Ti4SSe6Te (Pm)

This crystal was modelled from Mo4SSe6Te (Pm; itself made from MoSe2 by substitution) by replacing Mo by Ti.

Method
Structure relaxed by PBE+D3(BJ) in the program VASP. Also run on that structure: LDA (GPAW).

Computing times, on virtual CPUs of a shared server
Method | k-points | One run
PBE+D3(BJ) (VASP) | 6×10×3 | not given
LDA (GPAW) | 6×10×3 | 3.4 min on 8 CPUs
One run is the wall time to compute the 12-atom cell from scratch, at fixed geometry with those k-points, plus any analysis of its bands, orbitals and charges, which differs between methods.

The density of states is a broadened average over interpolated bands, and can be 20% or more from the value at the Fermi level itself. The formation energy's elemental references include the S8 molecule.

Structure
The crystal is monoclinic (Pm). Its primitive cell in extended XYZ format, in Å:
12
Lattice="0 -0.0005 6.0135 3.4205 0 0 0 12.4868 0.0024" pbc="T T T"
S 1.71 1.524 5.011
Se 0 7.814 4.012
Se 1.71 4.644 5.01
Se 0 11.047 4.014
Se 0 1.427 2.021
Se 1.71 7.822 0.997
Se 1.71 11.039 1.004
Ti 0 2.968 4.054
Ti 1.71 9.43 5.018
Ti 1.71 2.899 0.921
Ti 0 9.436 2.018
Te 0 4.868 2.016

Properties
Property | PBE+D3(BJ) | LDA
Formation energy (eV/atom) | −0.975 | n/a
Volume per atom (Å³) | 21.40 | n/a
Density of states within 0.4 eV of E_F (states/eV per atom) | 0.50 | 0.54

It has no band gap in PBE+D3(BJ), and the states at the Fermi level are mainly Ti d.